Crystal record: Mg2CdSnS4 (Pmm2)

This crystal was built from Mg2CdSnO4 (Pmm2; itself made from SnO by substitution) by replacing O by S.

Structure relaxed by rev-vdW-DF2 in the program VASP. Also run on that structure: SCAN (VASP).

Computing times, on virtual CPUs of a shared server
Method | k-points | One run
rev-vdW-DF2 (VASP) | 4×4×5 | 2.8 min on 1 CPU
SCAN (VASP) | 4×4×5 | 3.9 min on 2 CPUs
One run is the wall time to compute the 8-atom cell from scratch, at fixed geometry with those k-points, plus any analysis of its bands, orbitals and charges, which differs between methods.

A machine-learned potential finds that this structure, once disturbed, distorts and gains at least 325 meV per atom. The formation energy's elemental references include the S8 molecule.

Orthorhombic, Pmm2 (No. 25), with a = 7.009 Å, b = 7.028 Å, c = 4.023 Å
S 4i (0.255, 0.245, 0.977)
Mg 1c (1/2, 0, 0.862), 1a (0, 0, 0.073)
Cd 1b (0, 1/2, 0.846)
Sn 1d (1/2, 1/2, 0.311)

Mg has 4 S at 2.48 to 2.51 Å; Cd has 4 S at 2.58 Å; Sn has 4 S at 2.83 Å.

Property | rev-vdW-DF2 | SCAN
Band gap (eV) | 0.30 | 0.73
Formation energy (eV/atom) | −0.733 | n/a
Volume per atom (Å³) | 24.77 | n/a
Harmonic-mean electron mass (m_e) | 0.272 | n/a

In rev-vdW-DF2 the gap is direct; the valence edge is mainly S p. Local-orbital vdW-DF in the program SIESTA disagrees on the volume per atom, giving 28.06 Å³.